Crystal record: MnNiGa4 (P4/mmm)

MnNiGa4 was built from MnFeSi4 (P4/mmm) by replacing Fe by Ni, then replacing Si by Ga.

How was it computed?
The geometry is from r2SCAN (VASP, 500 eV cutoff) under symmetry constraints. Values from PBEsol (VASP) and the machine-learned potential PET-OMat-S follow a separate relaxation.

Computing times, on virtual CPUs of a shared Intel Xeon server
Method | k-points | One run
r2SCAN (VASP) | 13×13×4 | not given
PBEsol (VASP) | 13×13×4 | not given
SCAN (VASP) | 13×13×4 | not given
PET-OMat-S | n/a | under 1 s on 1 CPU
PBEsol+DMFT (w2dynamics) | 12×12×4 | 10 min on 8 CPUs
One run is the wall time to compute the 6-atom cell from scratch, at fixed geometry with those k-points, plus any analysis of its bands, orbitals and charges, which differs between methods. DMFT's k-points and times are for primitive cells, which can have fewer atoms, and one run covers its bands and all the iterations of its loop.

r2SCAN tends to overstate a metal's moments. The formation energy's elemental references include antiferromagnetic fcc Mn. Bulk MnNiGa4 was computed with parallel spins. At its relaxed geometry under PBEsol, the lower of two antiparallel starts ends within 15 meV per magnetic atom, so the true order is left open. That test may not hold for r2SCAN, which finds much larger moments.

What does the calculation predict?
Method | Formation energy (eV/atom) | Spin moment per atom (μB) | Volume per atom (Å³) | Bulk modulus (GPa)
r2SCAN | −0.236 | 0.54 | 15.13 | n/a
PBEsol | −0.243 | 0.35 | 14.33 | n/a
PET-OMat-S | −0.215 | n/a | 14.89 | 99

It has no band gap in r2SCAN, and the states at the Fermi level are mainly Ni d, Mn d and Ga p. Dynamical mean-field theory (PBEsol+DMFT in w2dynamics; U = 6 eV and J = 0.76 eV on Mn d; U = 8.5 eV and J = 0.93 eV on Ni d) describes the paramagnet at 600 K. Such results depend on U and J. The paramagnet is a bad metal, in which d electrons of Mn scatter too strongly to form quasiparticles, so it has no mass enhancement. It has unscreened d moments of up to 2.7 μB.

What is known of its stability?
At 0 K, PET-OMat-S finds no imaginary vibration in a supercell of 24 atoms.

Where are the atoms?
The crystal is tetragonal (P4/mmm). Its primitive cell in JSON:
{"lattice_angstrom": [[2.7979, 0.0, 0.0], [0.0, 2.7979, 0.0], [0.0, 0.0, 11.5961]], "species": ["Ga", "Ga", "Ga", "Ga", "Mn", "Ni"], "fractional": [[0.5, 0.5, 0.1532], [0.5, 0.5, 0.8468], [0.5, 0.5, 0.369], [0.5, 0.5, 0.631], [0.0, 0.0, 0.0], [0.0, 0.0, 0.5]]}